Crystal record: CdGa4Sb4Se (R3m)

The starting structure is a calculated one, made by putting other elements into a structure from the Materials Project or the Crystallography Open Database and relaxing it with the learned potential PET-OMat.

How was it computed?
HSE06: hybrid DFT (VASP), gave the structure
G0W0@r2SCAN: many-body GW (VASP), at the HSE06 geometry

Computing times, on virtual CPUs of a shared Intel Xeon server
Method | k-points | One run
HSE06 (VASP) | 3×3×3 | 6.3 min on 16 CPUs
r2SCAN (VASP) | 7×7×7 | 4.4 min on 4 CPUs
N12-SX (VASP) | 4×4×4 | 19 min on 16 CPUs
G0W0@r2SCAN (VASP) | 3×3×3 | 27 min on 16 CPUs
One run is the wall time to compute the 10-atom cell from scratch, at fixed geometry with those k-points, plus any analysis of its bands, orbitals and charges, which differs between methods. Semilocal runs correct the energies, forces and stresses of HSE06 (VASP) for a coarse k-mesh, and a single run's time leaves them out.

The G0W0@r2SCAN gap is rough, as its basis and k-mesh aren't fully converged. Spin-orbit coupling is left out of the properties listed below, though the crystal holds Sb. The HSE06 k-mesh is coarse, which can put its gap about 0.1 eV off.

What does the calculation predict?
Band gap (eV): HSE06 gives 0.77, G0W0@r2SCAN gives 0.96
Formation energy (eV/atom): HSE06 gives −0.343
Volume per atom (Å³): HSE06 gives 28.91

In HSE06 the gap is direct; the valence edge is mainly Sb p; the conduction edge is mainly Ga s and Sb s. Local-orbital WC in the program SIESTA disagrees on the band gap, giving 0.00 eV. N12 typically makes a semiconductor's gap 0.9 eV too narrow. N12 in the program VASP disagrees on the band gap, giving 0.00 eV. mBJ in the program VASP has no result, as it failed a test of convergence.

What is known of its stability?
At 0 K, the machine-learned potential PET-MAD-S 1.6 finds no imaginary vibration in a supercell of 40 atoms.

Where are the atoms?
{"space_group": "R3m (No. 160, hexagonal axes)", "abc_angstrom": [4.337, 4.337, 53.251], "angles": [90, 90, 120], "sites": [["Ga", "3a", 0, 0, 0.1981], ["Ga", "3a", 0, 0, 0.3987], ["Ga", "3a", 0, 0, 0.5979], ["Ga", "3a", 0, 0, 0.7982], ["Se", "3a", 0, 0, 0.3527], ["Cd", "3a", 0, 0, 0], ["Sb", "3a", 0, 0, 0.148], ["Sb", "3a", 0, 0, 0.5479], ["Sb", "3a", 0, 0, 0.7481], ["Sb", "3a", 0, 0, 0.9478]]}